Co2S3O8 (C2/c)

The starting structure is that of Mg2Te3O8 (C2/c), with Mg replaced by Co, and Te replaced by S.

Method
VASP relaxed the atoms and the lattice in PBE+U, with PBE PAW potentials (O, S, Co), a 520 eV cutoff, Gaussian smearing of 0.05 eV, U = 3.32 eV on Co d and 5×5×2 k-points along the computed cell's own vectors. r2SCAN was run once at that geometry, with no U, from the same starting spins. The spins are collinear and spin–orbit coupling is left out, so no moment has an orbital part. An atom's moment is the part within a sphere round it, so the atoms' moments needn't add up to the cell's. In a test, such moments on V to Ni lay typically 0.2 to 0.4 μB from measured ordered moments. In a test, a search of spin orders like the one below ended with antiparallel spins for three in four known antiferromagnets, and with parallel ones for seven in eight ferromagnets.

Computing times, on virtual CPUs of a shared server
Method | k-points | Work | Runs | Total CPU time
PBE+U (VASP) | 5×5×2 | 1 cell of 26 atoms, relaxed | 7 | 8.8 h
r2SCAN (VASP) | 5×5×2 | 1 cell of 26 atoms, fixed geometry | 1 | 2.5 h
A total includes any relaxation, mostly from another method's geometry, and further runs for band edges, spin states, other properties or references, whose cells and meshes can differ.

The PBE+U formation energy is against the pure elements, each relaxed by the same method but with no U on Co. It includes the fitted corrections of Wang et al. (2021) that the Materials Project uses: −0.687 eV for each O and −1.638 eV for each Co. In a test on known compounds, such values lay typically 0.05 eV per atom from measured enthalpies, and over 0.18 in one case of ten. It doesn't show whether the crystal is stable against other compounds.

Structure
The crystal is monoclinic (C2/c). Its 26-atom cell in fractional coordinates:
a, b, c = 7.102, 7.102, 11.688 Å; α, β, γ = 102.24°, 102.24°, 43.28°
O 0.7297 0.7603 0.9607
O 0.2397 0.2703 0.5393
O 0.2703 0.2397 0.0393
O 0.7603 0.7297 0.4607
O 0.7431 0.0175 0.8714
O 0.9825 0.2569 0.6286
O 0.2569 0.9825 0.1286
O 0.0175 0.7431 0.3714
O 0.0118 0.8362 0.6683
O 0.1638 0.9882 0.8317
O 0.9882 0.1638 0.3317
O 0.8362 0.0118 0.1683
O 0.0731 0.5149 0.8166
O 0.4851 0.9269 0.6834
O 0.9269 0.4851 0.1834
O 0.5149 0.0731 0.3166
S 0.9282 0.0718 0.75
S 0.0718 0.9282 0.25
S 0.9487 0.7364 0.926
S 0.2636 0.0513 0.574
S 0.0513 0.2636 0.074
S 0.7364 0.9487 0.426
Co 0.379 0.1025 0.8594
Co 0.8975 0.621 0.6406
Co 0.621 0.8975 0.1406
Co 0.1025 0.379 0.3594

Spin moments in μB, in the same order of atoms:
PBE+U: 0.00 0.00 0.00 0.00 0.02 −0.02 −0.02 0.02 −0.01 0.01 0.01 −0.01 0.00 0.00 0.00 0.00 0.00 0.00 0.00 0.00 0.00 0.00 2.74 −2.74 −2.74 2.74
r2SCAN: 0.00 0.00 0.00 0.00 0.03 −0.03 −0.03 0.03 −0.02 0.02 0.02 −0.02 0.00 0.00 0.00 0.00 0.00 0.00 0.00 0.00 0.00 0.00 2.70 −2.70 −2.70 2.70

Results
Net spin moment of the 26-atom cell: PBE+U gives 0.00 μB, r2SCAN gives 0.00 μB
Formation energy: PBE+U gives −1.496 eV/atom
Volume: PBE+U gives 15.13 Å³ per atom

In PBE+U the state given has antiparallel spins that cancel, and a gap at the computed k-points. Its spins started with sizes of 4 μB on Co. The crystal was first relaxed from a start with parallel spins, and two other patterns of signs were then tried at that geometry. The lower lay 9 meV per atom of Co below the first state, so it was relaxed in its turn and is the one given. The first had parallel spins, with a net moment of 12.00 μB for this cell. So small a difference leaves the true order open. The relaxation kept the symmetry of the atoms and their starting spins. Any distortions of under 0.02 Å were then averaged out.